Computed properties of TiNb3Rh6Al2 (P-3m1)

This crystal was built from TiNb3Ru6Al2 (P-3m1; itself made from NbRu2Al by substitution) by replacing Ru by Rh.

Method
We optimised the atoms and lattice with plane-wave r2SCAN in VASP, keeping the symmetry. For comparison we relaxed it with PBEsol (VASP) and the machine-learned potential PET-OMat-S.

Computing times, on virtual CPUs of a shared server
Method | k-points | One run
r2SCAN (VASP) | 8×8×3 | not given
r2SCAN (GPAW) | 8×8×3 | 13 min on 8 CPUs
PBEsol (VASP) | 8×8×3 | not given
LAK (VASP) | 8×8×3 | not given
PET-OMat-S | n/a | under 1 s on 1 CPU
One run is the wall time to compute the 12-atom cell from scratch, at fixed geometry with those k-points, plus any analysis of its bands, orbitals and charges, which differs between methods.

The density of states is a broadened average over interpolated bands, and can be 20% or more from the value at the Fermi level itself.

Structure
data_TiNb3Rh6Al2
_symmetry_space_group_name_H-M 'P-3m1'
_symmetry_Int_Tables_number 164
_cell_length_a 4.399
_cell_length_b 4.399
_cell_length_c 10.785
_cell_angle_alpha 90
_cell_angle_beta 90
_cell_angle_gamma 120
loop_
_atom_site_label
_atom_site_fract_x
_atom_site_fract_y
_atom_site_fract_z
Al1 0.3333 0.6667 0.3409
Ti1 0 0 0
Nb1 0 0 0.5
Nb2 0.6667 0.3333 0.1493
Rh1 0.6667 0.3333 0.4187
Rh2 0 0 0.2604
Rh3 0.3333 0.6667 0.1123

Properties
Method | Formation energy (eV/atom) | Volume per atom (Å³) | Bulk modulus (GPa) | Density of states within 0.4 eV of E_F (states/eV per atom)
r2SCAN | −0.666 | 15.06 | n/a | 0.76
PBEsol | −0.609 | 14.79 | n/a | 0.80
PET-OMat-S | −0.590 | 15.42 | 190 | n/a

It has no band gap in r2SCAN, and the states at the Fermi level are mainly Rh d and Nb d.

Stability
At 0 K, PET-OMat-S finds a vibration that is very soft or unstable.